Relaxed structures: CaMnCl4

In a sheet of CaMnCl4, one Mn atom in 6 was replaced by Al, Cr or Ga. All runs used one cell of 36 atoms, in which the atoms and the in-plane lattice relaxed.

A sheet of CaMnCl4, spin-polarized, relaxed in r2SCAN:
36
Lattice="6.7361 11.6452 0 -13.4721 0 0 0 0 15.8949" pbc="T T F"
Cl -8.001 1.941 6.53
Cl -1.264 1.941 6.53
Cl -8.001 5.823 6.53
Cl -1.264 5.823 6.53
Cl -1.264 9.704 6.53
Cl 5.472 9.704 6.53
Cl -11.107 0 6.566
Cl -4.371 0 6.566
Cl -11.107 3.882 6.566
Cl -4.371 3.882 6.566
Cl -4.371 7.763 6.566
Cl 2.365 7.763 6.566
Ca -6.736 0 7.947
Ca 0 0 7.947
Mn -10.104 1.941 7.947
Mn -3.368 1.941 7.947
Ca -6.736 3.882 7.947
Ca 0 3.882 7.947
Mn -3.368 5.823 7.947
Mn 3.368 5.823 7.947
Ca -6.736 7.763 7.947
Ca 0 7.763 7.947
Mn -3.368 9.704 7.947
Mn 3.368 9.704 7.947
Cl -9.101 0 9.329
Cl -2.365 0 9.329
Cl -9.101 3.882 9.329
Cl -2.365 3.882 9.329
Cl -2.365 7.763 9.329
Cl 4.371 7.763 9.329
Cl -12.208 1.941 9.365
Cl -5.472 1.941 9.365
Cl -5.472 5.823 9.365
Cl 1.264 5.823 9.365
Cl -5.472 9.704 9.365
Cl 1.264 9.704 9.365

A sheet of CaMnCl4, spin-polarized, relaxed in PBEsol:
36
Lattice="6.6372 11.4893 0 -13.2744 0 0 0 0 15.8949" pbc="T T F"
Cl -7.893 1.915 6.532
Cl -1.256 1.915 6.532
Cl -7.893 5.745 6.532
Cl -1.256 5.745 6.532
Cl -1.256 9.574 6.532
Cl 5.381 9.574 6.532
Cl -10.932 0 6.575
Cl -4.295 0 6.575
Cl -10.932 3.83 6.575
Cl -4.295 3.83 6.575
Cl -4.295 7.66 6.575
Cl 2.342 7.66 6.575
Ca -6.637 0 7.947
Ca 0 0 7.947
Mn -9.956 1.915 7.947
Mn -3.319 1.915 7.947
Ca -6.637 3.83 7.947
Ca 0 3.83 7.947
Mn -3.319 5.745 7.947
Mn 3.319 5.745 7.947
Ca -6.637 7.66 7.947
Ca 0 7.66 7.947
Mn -3.319 9.574 7.947
Mn 3.319 9.574 7.947
Cl -8.979 0 9.32
Cl -2.342 0 9.32
Cl -8.979 3.83 9.32
Cl -2.342 3.83 9.32
Cl -2.342 7.66 9.32
Cl 4.295 7.66 9.32
Cl -12.018 1.915 9.363
Cl -5.381 1.915 9.363
Cl -5.381 5.745 9.363
Cl 1.256 5.745 9.363
Cl -5.381 9.574 9.363
Cl 1.256 9.574 9.363

A sheet of CaMnCl4, spin-polarized, relaxed in HSE06:
36
Lattice="6.786 11.7393 0 -13.572 0 0 0 0 15.8949" pbc="T T F"
Cl -8.056 1.957 6.543
Cl -1.27 1.957 6.543
Cl -8.056 5.87 6.543
Cl -1.27 5.87 6.543
Cl -1.27 9.783 6.543
Cl 5.516 9.783 6.543
Cl -11.193 0 6.575
Cl -4.407 0 6.575
Cl -11.193 3.913 6.575
Cl -4.407 3.913 6.575
Cl -4.407 7.826 6.575
Cl 2.379 7.826 6.575
Ca -6.786 0 7.947
Ca 0 0 7.947
Mn -10.179 1.957 7.947
Mn -3.393 1.957 7.947
Ca -6.786 3.913 7.947
Ca 0 3.913 7.947
Mn -3.393 5.87 7.947
Mn 3.393 5.87 7.947
Ca -6.786 7.826 7.947
Ca 0 7.826 7.947
Mn -3.393 9.783 7.947
Mn 3.393 9.783 7.947
Cl -9.165 0 9.32
Cl -2.379 0 9.32
Cl -9.165 3.913 9.32
Cl -2.379 3.913 9.32
Cl -2.379 7.826 9.32
Cl 4.407 7.826 9.32
Cl -12.302 1.957 9.352
Cl -5.516 1.957 9.352
Cl -5.516 5.87 9.352
Cl 1.27 5.87 9.352
Cl -5.516 9.783 9.352
Cl 1.27 9.783 9.352

A sheet of CaMnCl4, spin-polarized, relaxed in HISS:
36
Lattice="6.7904 11.7396 0 -13.5808 0 0 0 0 15.8949" pbc="T T F"
Cl -11.203 0 6.582
Cl -4.413 0 6.582
Cl -8.059 1.957 6.554
Cl -1.269 1.957 6.554
Cl -11.203 3.913 6.582
Cl -4.413 3.913 6.582
Cl -8.059 5.87 6.554
Cl -1.269 5.87 6.554
Cl -4.413 7.826 6.582
Cl 2.378 7.826 6.582
Cl -1.269 9.783 6.554
Cl 5.522 9.783 6.554
Ca -6.79 0 7.947
Ca 0 0 7.947
Mn -10.186 1.957 7.947
Mn -3.395 1.957 7.947
Ca -6.79 3.913 7.947
Ca 0 3.913 7.947
Mn -3.395 5.87 7.947
Mn 3.395 5.87 7.947
Ca -6.79 7.826 7.947
Ca 0 7.826 7.947
Mn -3.395 9.783 7.947
Mn 3.395 9.783 7.947
Cl -9.168 0 9.312
Cl -2.378 0 9.312
Cl -12.312 1.957 9.341
Cl -5.522 1.957 9.341
Cl -9.168 3.913 9.312
Cl -2.378 3.913 9.312
Cl -5.522 5.87 9.341
Cl 1.269 5.87 9.341
Cl -2.378 7.826 9.312
Cl 4.413 7.826 9.312
Cl -5.522 9.783 9.341
Cl 1.269 9.783 9.341

Al substituting for Mn in a sheet of CaMnCl4, 1 in 6, spin-polarized, relaxed in r2SCAN:
36
Lattice="6.6965 11.6072 0 -13.3929 0 0 0 0 15.8949" pbc="T T F"
Cl -1.243 1.935 6.481
Cl -1.243 5.818 6.49
Cl -4.364 7.717 6.544
Cl 2.333 7.759 6.544
Cl 5.453 9.659 6.49
Cl -4.372 0.014 6.577
Cl -10.961 0.218 6.61
Cl -8.073 1.935 6.606
Cl -10.961 3.651 6.61
Cl -4.372 3.855 6.577
Cl -7.968 5.764 6.555
Cl -1.272 9.712 6.555
Al -10.045 1.935 7.947
Mn -3.348 1.935 7.947
Ca -0.019 3.879 7.896
Mn -3.348 5.825 7.947
Mn 3.348 5.871 7.947
Ca -6.696 7.738 7.947
Ca 0 7.738 7.947
Mn -3.348 9.606 7.947
Mn 3.348 9.651 7.947
Ca 6.677 11.597 7.896
Ca -6.677 3.879 7.999
Ca 0.019 11.597 7.999
Cl -2.325 0.014 9.317
Cl -9.128 0.218 9.285
Cl -12.016 1.935 9.289
Cl -9.128 3.651 9.285
Cl -2.325 3.855 9.317
Cl 1.272 5.764 9.34
Cl -5.424 9.712 9.34
Cl -5.454 1.935 9.414
Cl -5.453 5.818 9.405
Cl -2.333 7.717 9.351
Cl 4.364 7.759 9.351
Cl 1.243 9.659 9.405

Al substituting for Mn in a sheet of CaMnCl4, 1 in 6, spin-polarized, relaxed in PBEsol:
36
Lattice="6.5983 11.4608 0 -13.1965 0 0 0 0 15.8949" pbc="T T F"
Cl -1.243 1.91 6.462
Cl -1.235 5.755 6.483
Cl -4.293 7.611 6.543
Cl 2.306 7.67 6.543
Cl 5.363 9.526 6.483
Cl -4.31 0.012 6.586
Cl -10.795 0.222 6.601
Cl -7.947 1.91 6.614
Cl -10.795 3.598 6.601
Cl -4.31 3.809 6.586
Cl -7.873 5.683 6.579
Cl -1.275 9.598 6.579
Al -9.897 1.91 7.947
Mn -3.299 1.91 7.947
Ca -0.031 3.828 7.87
Mn -3.299 5.709 7.947
Mn 3.299 5.881 7.947
Ca -6.598 7.641 7.947
Ca 0 7.641 7.947
Mn -3.299 9.4 7.947
Mn 3.299 9.572 7.947
Ca 6.567 11.453 7.87
Ca -6.567 3.828 8.025
Ca 0.031 11.453 8.025
Cl -2.289 0.012 9.309
Cl -9 0.222 9.294
Cl -11.848 1.91 9.281
Cl -9 3.598 9.294
Cl -2.289 3.809 9.309
Cl 1.275 5.683 9.316
Cl -5.324 9.598 9.316
Cl -5.355 1.91 9.433
Cl -5.363 5.755 9.412
Cl -2.306 7.611 9.351
Cl 4.293 7.67 9.351
Cl 1.235 9.526 9.412

Cr substituting for Mn in a sheet of CaMnCl4, 1 in 6, spin-polarized, relaxed in r2SCAN:
36
Lattice="6.7588 11.7253 0 -13.4235 -0.0538 0 0 0 15.8949" pbc="T T F"
Cl -4.384 11.48 6.402
Cl -1.258 1.984 6.524
Cl -4.351 7.704 6.53
Cl -1.205 9.746 6.508
Cl 5.451 9.739 6.5
Cl -4.375 -0.001 6.563
Cl -8.057 1.984 6.619
Cl -4.385 3.875 6.619
Cl -7.956 5.814 6.588
Cl -1.227 5.828 6.554
Cl 2.397 7.778 6.619
Cl -10.982 3.785 6.685
Mn -3.377 9.704 7.819
Ca -6.657 11.645 7.834
Ca -6.739 -0.015 7.931
Mn 3.382 9.777 7.949
Cr -10.07 1.913 7.956
Mn -3.358 1.939 7.956
Ca 0.022 3.894 7.981
Mn -3.339 5.827 7.963
Ca -6.691 7.775 7.956
Ca 0.021 7.802 7.956
Ca -6.724 3.905 8.078
Mn -10.004 5.847 8.093
Cl -9.158 0.04 9.227
Cl -2.331 0.004 9.294
Cl -12.083 1.841 9.294
Cl -2.341 3.88 9.35
Cl -2.355 7.826 9.293
Cl -5.425 9.736 9.325
Cl -5.459 1.895 9.388
Cl -5.408 5.865 9.412
Cl 1.247 5.858 9.404
Cl 4.393 7.901 9.382
Cl 1.27 9.776 9.359
Cl -8.998 4.071 9.51

Cr substituting for Mn in a sheet of CaMnCl4, 1 in 6, spin-polarized, relaxed in PBEsol:
36
Lattice="6.6527 11.5731 0 -13.22 -0.0489 0 0 0 15.8949" pbc="T T F"
Cl -4.307 11.319 6.399
Cl -1.248 1.963 6.525
Cl -4.279 7.599 6.533
Cl -1.195 9.619 6.509
Cl 5.356 9.611 6.501
Cl -4.296 0.002 6.571
Cl -7.952 1.962 6.623
Cl -4.316 3.826 6.63
Cl -7.848 5.739 6.593
Cl -1.22 5.752 6.556
Cl 2.374 7.678 6.632
Cl -10.799 3.733 6.703
Mn -3.335 9.573 7.808
Ca -6.554 11.5 7.826
Ca -6.638 -0.013 7.93
Mn 3.328 9.654 7.949
Cr -9.918 1.891 7.956
Mn -3.308 1.916 7.956
Ca 0.022 3.844 7.983
Mn -3.292 5.75 7.963
Ca -6.592 7.678 7.956
Ca 0.018 7.702 7.956
Ca -6.63 3.856 8.087
Mn -9.848 5.782 8.104
Cl -9.037 0.049 9.21
Cl -2.3 0.005 9.282
Cl -11.884 1.821 9.29
Cl -2.319 3.83 9.341
Cl -2.337 7.727 9.28
Cl -5.335 9.616 9.32
Cl -5.367 1.868 9.387
Cl -5.319 5.793 9.412
Cl 1.232 5.785 9.404
Cl 4.315 7.806 9.38
Cl 1.256 9.653 9.356
Cl -8.876 4.037 9.514

Cr substituting for Mn in a sheet of CaMnCl4, 1 in 6, spin-polarized, relaxed in HSE06:
36
Lattice="6.821 11.8319 0 -13.528 -0.0653 0 0 0 15.8949" pbc="T T F"
Cl -4.418 11.57 6.409
Cl -1.262 1.997 6.538
Cl -4.383 7.765 6.537
Cl -1.203 9.832 6.525
Cl 5.502 9.827 6.514
Cl -4.416 -0.006 6.574
Cl -8.113 2 6.637
Cl -4.416 3.905 6.627
Cl -8.009 5.863 6.6
Cl -1.226 5.878 6.566
Cl 2.419 7.848 6.631
Cl -11.063 3.803 6.695
Mn -3.398 9.782 7.816
Ca -6.703 11.735 7.835
Ca -6.794 -0.017 7.935
Cr -10.147 1.921 7.956
Mn -3.383 1.953 7.956
Ca 0.028 3.924 7.978
Mn -3.359 5.874 7.961
Ca -6.736 7.837 7.956
Ca 0.028 7.869 7.956
Mn 3.414 9.865 7.951
Ca -6.769 3.938 8.078
Mn -10.075 5.892 8.096
Cl -9.23 0.038 9.218
Cl -2.349 0.002 9.285
Cl -12.18 1.841 9.276
Cl -2.349 3.912 9.339
Cl -2.364 7.891 9.282
Cl -5.463 9.811 9.312
Cl 1.281 9.861 9.346
Cl -5.504 1.91 9.375
Cl -5.447 5.911 9.399
Cl 1.259 5.906 9.388
Cl 4.438 7.974 9.376
Cl -9.055 4.104 9.504

Cr substituting for Mn in a sheet of CaMnCl4, 1 in 6, spin-polarized, relaxed in HISS:
36
Lattice="6.8246 11.8238 0 -13.5411 -0.0618 0 0 0 15.8949" pbc="T T F"
Cl -4.423 11.582 6.426
Cl -1.263 1.996 6.548
Cl -4.39 7.769 6.549
Cl -1.207 9.828 6.536
Cl 5.508 9.821 6.524
Cl -4.422 -0.006 6.582
Cl -8.113 2.002 6.644
Cl -4.423 3.905 6.634
Cl -8.016 5.86 6.609
Cl -1.228 5.876 6.577
Cl 2.415 7.843 6.635
Cl -11.081 3.812 6.697
Mn -3.399 9.784 7.827
Ca -6.715 11.733 7.839
Ca -6.8 -0.016 7.934
Cr -10.157 1.922 7.956
Mn -3.387 1.953 7.956
Ca 0.026 3.922 7.978
Mn -3.364 5.874 7.962
Ca -6.745 7.834 7.956
Ca 0.026 7.865 7.956
Mn 3.415 9.856 7.951
Ca -6.774 3.936 8.074
Mn -10.091 5.885 8.085
Cl -9.233 0.032 9.215
Cl -2.35 0.001 9.279
Cl -12.201 1.843 9.269
Cl -2.351 3.912 9.331
Cl -2.364 7.887 9.278
Cl -5.474 9.808 9.304
Cl 1.28 9.854 9.335
Cl -5.51 1.91 9.364
Cl -5.457 5.909 9.388
Cl 1.258 5.903 9.376
Cl 4.442 7.961 9.364
Cl -9.067 4.087 9.486

Ga substituting for Mn in a sheet of CaMnCl4, 1 in 6, spin-polarized, relaxed in r2SCAN:
36
Lattice="6.7469 11.6779 0 -13.4938 0 0 0 0 15.8949" pbc="T T F"
Cl -7.966 1.946 6.509
Cl -1.266 1.946 6.537
Cl -8.012 5.845 6.531
Cl -1.27 5.842 6.533
Cl -1.265 9.726 6.531
Cl 5.477 9.729 6.533
Cl -4.373 0 6.566
Cl -11.15 3.946 6.551
Cl -4.373 3.892 6.566
Cl -4.379 7.775 6.566
Cl 2.368 7.796 6.566
Cl -4.403 11.625 6.551
Ga -10.12 1.946 7.947
Mn -3.373 1.946 7.947
Ca -6.738 3.9 7.945
Ca -0.009 3.9 7.95
Mn -3.373 5.833 7.947
Mn 3.373 5.867 7.947
Ca -6.747 7.785 7.947
Ca 0 7.785 7.947
Mn -3.373 9.704 7.947
Mn 3.373 9.737 7.947
Ca 0.009 11.671 7.945
Ca 6.738 11.671 7.95
Cl -2.374 0 9.329
Cl -9.091 3.946 9.343
Cl -2.374 3.892 9.329
Cl -2.368 7.775 9.329
Cl 4.379 7.796 9.329
Cl -2.344 11.625 9.343
Cl -12.275 1.946 9.386
Cl -5.481 1.946 9.358
Cl -5.477 5.842 9.362
Cl 1.265 5.845 9.364
Cl -5.482 9.726 9.364
Cl 1.27 9.729 9.362

Ga substituting for Mn in a sheet of CaMnCl4, 1 in 6, spin-polarized, relaxed in PBEsol:
36
Lattice="6.6518 11.522 0 -13.3036 0 0 0 0 15.8949" pbc="T T F"
Cl -7.86 1.92 6.476
Cl -1.25 5.749 6.548
Cl -7.913 5.78 6.515
Cl -1.261 9.582 6.515
Cl 5.402 9.614 6.548
Cl -4.276 0.002 6.559
Cl -1.236 1.92 6.571
Cl -4.276 3.839 6.559
Cl -10.981 3.9 6.598
Cl -4.305 7.664 6.58
Cl 2.347 7.698 6.58
Cl -4.33 11.463 6.598
Ga -9.978 1.92 7.947
Mn -3.326 1.92 7.947
Ca -6.631 3.853 7.891
Mn -3.326 5.764 7.947
Mn 3.326 5.766 7.947
Ca -6.652 7.681 7.947
Ca 0 7.681 7.947
Mn -3.326 9.597 7.947
Mn 3.326 9.598 7.947
Ca 0.021 11.51 7.891
Ca -0.021 3.853 8.004
Ca 6.631 11.51 8.004
Cl -2.376 0.002 9.336
Cl -5.416 1.92 9.324
Cl -2.376 3.839 9.336
Cl -8.974 3.9 9.297
Cl -5.402 5.749 9.347
Cl -2.347 7.664 9.315
Cl 4.305 7.698 9.315
Cl 1.25 9.614 9.347
Cl -2.322 11.463 9.297
Cl -12.095 1.92 9.419
Cl 1.261 5.78 9.379
Cl -5.39 9.582 9.379
